Trigonal Cd3Zn4O7 from first principles

Cd3Zn4O7 was built from Cd3Zn4Te7 (R3m; itself made from ZnTe by substitution) by replacing Te by O.

We optimised the atoms and lattice with plane-wave r2SCAN in our DFT code, keeping the symmetry. We then ran G0W0@r2SCAN (VASP) on the result. For comparison we relaxed it with PBEsol (our DFT code).

Computing times, on virtual CPUs of a shared AMD EPYC server
Method | k-points | One run
r2SCAN (our DFT code) | 9×9×9 | 3.4 min on 1 CPU
PBEsol (our DFT code) | 9×9×9 | 2.4 min on 1 CPU
mBEEF (VASP) | 9×9×9 | not given
r2SCAN+rVV10 (our DFT code) | 9×9×9 | 2.2 min on 1 CPU
HSE06 (our DFT code) | 5×5×5 | 1.9 min on 4 CPUs
HSEsol+SOC (our DFT code) | 5×5×5 | 4.7 min on 16 CPUs
G0W0@r2SCAN (VASP) | 4×4×4 | not given
One run is the wall time to compute the 14-atom cell from scratch, at fixed geometry with those k-points, plus any analysis of its bands, orbitals and charges, which differs between methods. Semilocal runs correct the energies, forces and stresses of HSE06 (our DFT code) and HSEsol+SOC (our DFT code) for a coarse k-mesh, and a single run's time leaves them out.

The G0W0@r2SCAN gap is rough, as its basis and k-mesh aren't fully converged.

The crystal is trigonal (R3m). Its primitive cell in fractional coordinates:
a, b, c = 3.337, 3.337, 19.777 Å; α, β, γ = 94.84°, 94.84°, 60°
Zn 0.6465 0.6465 0.9396
Zn 0.4967 0.4967 0.4901
Zn 0.7866 0.7866 0.3598
Zn 0.3566 0.3566 0.0698
Cd 0.9323 0.9323 0.797
Cd 0.2125 0.2125 0.6374
Cd 0.0724 0.0724 0.2173
O 0.9695 0.9695 0.9085
O 0.2492 0.2492 0.7475
O 0.5294 0.5294 0.5883
O 0.8197 0.8197 0.4591
O 0.1096 0.1096 0.3287
O 0.3894 0.3894 0.1681
O 0.6796 0.6796 0.0389

At 0 K, r2SCAN finds no imaginary vibration at the zone centre.

Property | r2SCAN | G0W0@r2SCAN | PBEsol
Band gap (eV) | 0.24 | 0.71 | 0.00
Formation energy (eV/atom) | −1.379 | n/a | −1.223
Volume per atom (Å³) | 13.56 | n/a | 13.47
Bulk modulus (GPa) | n/a | n/a | 121
Shear modulus (GPa) | n/a | n/a | 24

The r2SCAN gap is so narrow that the bands may be crossed or inverted. The hybrid HSE06 in our DFT code disagrees on the band gap, giving 1.31 eV. The hybrid HSEsol+SOC in our DFT code disagrees on the band gap, giving 1.19 eV.